Sn2GeSiN4 (Cm)

Sn2GeSiN4 was derived from Zn2GeSiN4 (Pc; itself made from ZnGeN2 by substitution) by replacing Zn by Sn.

Method
PBEsol: plane-wave DFT (VASP), gave the structure
HSE06@PBE: hybrid DFT (GPAW), at the PBEsol geometry
PET-OMat-S: machine-learned potential, relaxed for itself

Computing times, on virtual CPUs of a shared server
Method | k-points | One run
PBEsol (VASP) | 7×6×5 | not given
mBJ (VASP) | 7×6×5 | not given
HSE06@PBE (GPAW) | 4×3×3 | 7.7 min on 8 CPUs
PET-OMat-S | n/a | under 1 s on 1 CPU
One run is the wall time to compute the 16-atom cell from scratch, at fixed geometry with those k-points, plus any analysis of its bands, orbitals and charges, which differs between methods.

An atom moved by 1.2 Å as the cell relaxed, so its bonds may not be those that it was built with. The cell's proportions changed by 22% as it relaxed. The HSE06@PBE k-mesh misses a band edge, which was reached by a step of 0.14 eV along the PBEsol bands.

Structure
{"space_group": "Cm (No. 8)", "abc_angstrom": [9.052, 5.551, 5], "angles": [90, 123.19, 90], "sites": [["N", "4b", 0.0059, 0.2556, 0.8996], ["N", "2a", 0.8448, 0, 0.2326], ["N", "2a", 0.645, 0, 0.556], ["Si", "2a", 0.6296, 0, 0.8853], ["Sn", "2a", 0.3788, 0, 0.0828], ["Sn", "2a", 0.1218, 0, 0.3221], ["Ge", "2a", 0.8682, 0, 0.62]]}

Properties
Band gap (eV): PBEsol gives 0.63, HSE06@PBE gives 1.18
Formation energy (eV/atom): PBEsol gives −0.329, PET-OMat-S gives −0.220
Volume per atom (Å³): PBEsol gives 13.14, PET-OMat-S gives 13.65
Bulk modulus (GPa): PET-OMat-S gives 111

In PBEsol the valence edge is mainly N p and Sn s. In GPAW, PBEsol gives a formation energy of −0.279 eV/atom.

Stability
At 0 K, PET-OMat-S finds no imaginary vibration in a supercell of 64 atoms.